Relaxed structures: Na3AgS2

One point defect at a time was put into Na3AgS2: Ag-on-Na antisite (site 1 of 2); S vacancy; S-on-Ag antisite. The perfect cell has 24 atoms. Its lattice was held, and the atoms relaxed.

Na3AgS2 (Ibam), relaxed in r2SCAN (VASP):
{"group": "Ibam", "cell": {"a": 6.381, "b": 12.545, "c": 6.858}, "sites": [["Ag", "4c", 0, 0, 0], ["Na", "4b", 0, 0.5, 0.25], ["Na", "8g", 0, 0.2333, 0.25], ["S", "8j", 0.23, 0.3687, 0.5]]}

A neutral Ag-on-Na antisite (site 1 of 2) in Na3AgS2 (Ibam), 24-atom cell, relaxed in r2SCAN (VASP):
24
Lattice="3.1904 -6.2724 -3.4291 3.1904 6.2724 -3.4291 6.3808 0 6.8582" pbc="T T T"
Ag 6.361 0.032 -6.831
Ag 6.355 -0.037 -3.528
S 4.632 1.615 -3.499
Na 3.191 -3.334 -1.739
Na 6.381 -2.924 -1.715
Na 3.21 0.003 -1.738
Na 9.551 0.003 -1.691
Na 6.381 2.863 -1.715
Na 3.182 3.334 -1.733
S 7.843 -4.621 0.012
S 4.658 -1.665 0.019
S 11.008 -1.601 0.04
S 1.728 1.651 -0.012
S 4.913 4.608 -0.019
Ag 6.406 -0.037 0.099
S 8.13 1.615 0.07
Na 9.571 -3.293 1.715
Na 6.389 -2.938 1.733
Na 3.19 -0.002 1.715
Ag 9.571 -0.001 1.715
Na 6.38 2.939 1.739
Na 9.571 3.357 1.715
S 8.134 -1.601 3.39
Ag 6.401 0.032 3.401

A neutral Ag-on-Na antisite (site 1 of 2) in Na3AgS2 (Ibam), 24-atom cell, relaxed in PBEsol (VASP):
24
Lattice="3.178 -6.2201 -3.4528 3.178 6.2201 -3.4528 6.356 0 6.9055" pbc="T T T"
Ag 6.337 0.04 -6.844
Ag 6.33 -0.043 -3.615
S 4.608 1.574 -3.565
Na 3.181 -3.31 -1.757
Na 3.21 0.001 -1.753
Na 3.166 3.312 -1.757
Na 6.356 -2.877 -1.726
Na 9.502 0.001 -1.699
Na 6.356 2.772 -1.726
S 7.814 -4.592 0.012
S 4.65 -1.648 0.033
S 1.72 1.628 -0.012
S 4.884 4.572 -0.033
S 10.955 -1.548 0.069
S 8.104 1.574 0.112
Ag 6.382 -0.043 0.162
Na 9.534 -3.28 1.726
Na 3.178 -0.012 1.726
Ag 9.534 0.005 1.726
Na 9.534 3.376 1.726
Na 6.368 -2.908 1.757
Na 6.353 2.911 1.757
S 8.113 -1.548 3.384
Ag 6.375 0.04 3.391

A neutral S vacancy in Na3AgS2 (Ibam), 24-atom cell, relaxed in r2SCAN (VASP):
23
Lattice="3.1904 -6.2724 -3.4291 3.1904 6.2724 -3.4291 6.3808 0 6.8582" pbc="T T T"
Ag 6.371 0.009 -6.786
Ag 6.089 0.277 -3.413
Na 3.245 -3.427 -1.69
Na 6.402 -2.922 -1.72
Na 3.333 -0.025 -1.715
Na 9.524 -0.025 -1.747
Na 6.372 2.875 -1.662
Na 3.059 3.533 -1.577
Ag 6.384 -0.011 -0.056
S 1.768 1.614 -0.052
S 7.87 -4.67 -0.017
S 4.673 -1.698 0.035
S 4.874 4.643 -0.008
S 8.159 1.61 0.055
Na 9.52 3.454 1.624
Na 9.574 -3.409 1.694
Na 6.422 -2.968 1.71
Na 3.165 -0.034 1.731
Na 9.67 -0.034 1.719
Na 6.343 2.92 1.664
S 8.175 -1.659 3.438
Ag 6.435 -0.014 3.379
S 7.853 4.595 3.392

A neutral S vacancy in Na3AgS2 (Ibam), 24-atom cell, relaxed in PBEsol (VASP):
23
Lattice="3.178 -6.2201 -3.4528 3.178 6.2201 -3.4528 6.356 0 6.9055" pbc="T T T"
Ag 6.352 0.004 -6.88
Ag 6.166 0.194 -3.342
Na 9.507 -0.019 -1.753
Na 3.203 -3.459 -1.667
Na 6.362 -2.895 -1.728
Na 3.31 -0.014 -1.731
Na 6.33 2.825 -1.688
Na 3.041 3.532 -1.57
Ag 6.351 -0.006 -0.107
S 7.844 -4.637 -0.019
S 4.651 -1.669 0.022
S 1.741 1.597 -0.05
S 8.12 1.585 0.045
S 4.859 4.609 0.009
Na 9.459 3.461 1.607
Na 9.525 -3.374 1.704
Na 6.379 -2.911 1.716
Na 3.15 -0.037 1.735
Na 9.664 -0.008 1.746
Na 6.32 2.869 1.674
Ag 6.414 -0.001 3.402
S 7.833 4.571 3.42
S 8.137 -1.622 3.454

A neutral S-on-Ag antisite in Na3AgS2 (Ibam), 24-atom cell, spin-polarized, relaxed in r2SCAN (VASP):
24
Lattice="3.1904 -6.2724 -3.4291 3.1904 6.2724 -3.4291 6.3808 0 6.8582" pbc="T T T"
Ag 6.368 0.017 -6.717
S 6.798 -0.363 -3.86
S 4.881 -4.58 -3.443
S 4.496 1.764 -3.445
Na 6.438 2.649 -1.89
Na 3.113 -3.365 -1.679
Na 6.312 -2.845 -1.738
Na 3.218 0.041 -1.739
Na 9.552 0.068 -1.695
Na 3.109 3.376 -1.741
S 7.789 -4.583 0.012
S 4.622 -1.634 0.033
S 10.962 -1.575 -0.014
S 8.064 1.65 0.031
S 5.094 4.497 -0.007
Ag 6.352 -0.002 0.147
Na 9.512 -3.296 1.735
Na 3.179 0.055 1.693
Na 9.528 3.418 1.727
Na 6.336 -2.897 1.758
Na 9.57 0.048 1.771
Na 6.441 2.852 1.836
S 8.057 -1.602 3.442
Ag 6.326 0.035 3.443

A neutral S-on-Ag antisite in Na3AgS2 (Ibam), 24-atom cell, spin-polarized, relaxed in PBEsol (VASP):
24
Lattice="3.178 -6.2201 -3.4528 3.178 6.2201 -3.4528 6.356 0 6.9055" pbc="T T T"
Ag 6.353 0.006 -6.687
S 6.658 -0.257 -3.936
S 4.505 1.708 -3.474
Na 6.396 2.641 -1.878
Na 6.296 -2.807 -1.756
Na 3.205 0.019 -1.75
Na 3.113 3.343 -1.753
Na 3.134 -3.374 -1.682
Na 9.529 0.059 -1.706
S 7.783 -4.557 0.006
S 4.619 -1.62 0.033
S 10.938 -1.566 -0.005
S 8.024 1.626 0.033
S 1.693 1.654 -0.011
S 5.002 4.533 -0.026
Ag 6.33 -0.006 0.165
Na 3.184 0.054 1.704
Na 9.501 3.397 1.749
Na 9.492 -3.298 1.756
Na 6.318 -2.862 1.767
Na 9.524 0.029 1.774
Na 6.399 2.847 1.82
Ag 6.313 0.026 3.431
S 8.025 -1.596 3.468
